Relaxed structures: LuLa

Films of LuLa with (11-20) faces were cut to different thicknesses. Each has the bulk's composition, and bare surfaces. The in-plane lattice was held at the bulk's, and all atoms relaxed.

LuLa (P-6m2), relaxed in r2SCAN:
{"group": "P-6m2", "cell": {"a": 3.661, "c": 5.789}, "sites": [["La", "1b", 0, 0, 0.5], ["Lu", "1e", "2/3", "1/3", 0]]}

The (11-20) surface of LuLa (P-6m2), 5.3 Å film, relaxed in PBEsol:
6
Lattice="5.715 0 0 0 6.1367 0 0 0 16.5434" pbc="T T F"
La 2.857 0.821 6.445
Lu 0 3.224 6.643
Lu 0 0.048 8.272
La 2.857 4.135 8.272
Lu 0 3.224 9.9
La 2.857 0.821 10.099

The (11-20) surface of LuLa (P-6m2), 7.1 Å film, relaxed in PBEsol:
8
Lattice="5.715 0 0 0 6.1367 0 0 0 18.3152" pbc="T T F"
La 2.857 0.766 6.416
Lu 0 3.249 6.643
Lu 0 0.079 8.325
La 2.857 4.089 8.409
La 2.857 1.02 9.906
Lu 0 3.147 9.99
Lu 0 0.181 11.673
La 2.857 3.834 11.899

The (11-20) surface of LuLa (P-6m2), 8.9 Å film, relaxed in PBEsol:
10
Lattice="5.715 0 0 0 6.1367 0 0 0 20.0869" pbc="T T F"
La 2.857 0.817 6.418
Lu 0 3.19 6.674
Lu 0 0.061 8.333
La 2.857 4.082 8.346
La 2.857 1.033 10.043
Lu 0 3.124 10.043
La 2.857 4.082 11.741
Lu 0 0.061 11.754
Lu 0 3.19 13.413
La 2.857 0.817 13.669

The (11-20) surface of LuLa (P-6m2), 10.6 Å film, relaxed in PBEsol:
12
Lattice="5.715 0 0 0 6.1367 0 0 0 21.8586" pbc="T T F"
La 2.857 0.764 6.382
Lu 0 3.195 6.686
Lu 0 0.048 8.309
La 2.857 4.107 8.348
La 2.857 1.017 9.925
Lu 0 3.143 10.059
Lu 0 0.074 11.8
La 2.857 4.085 11.934
La 2.857 1.039 13.51
Lu 0 3.116 13.55
Lu 0 0.127 15.173
La 2.857 3.832 15.477

The (11-20) surface of LuLa (P-6m2), 10.6 Å film, relaxed in r2SCAN:
12
Lattice="5.7894 0 0 0 6.3408 0 0 0 21.8586" pbc="T T F"
La 2.895 0.662 6.173
Lu 0 3.24 6.685
Lu 0 0.041 8.224
La 2.895 4.286 8.301
La 2.895 1.115 9.792
Lu 0 3.339 10.101
Lu 0 0.169 11.757
La 2.895 4.285 12.066
La 2.895 1.115 13.557
Lu 0 3.211 13.635
Lu 0 0.069 15.173
La 2.895 3.832 15.686
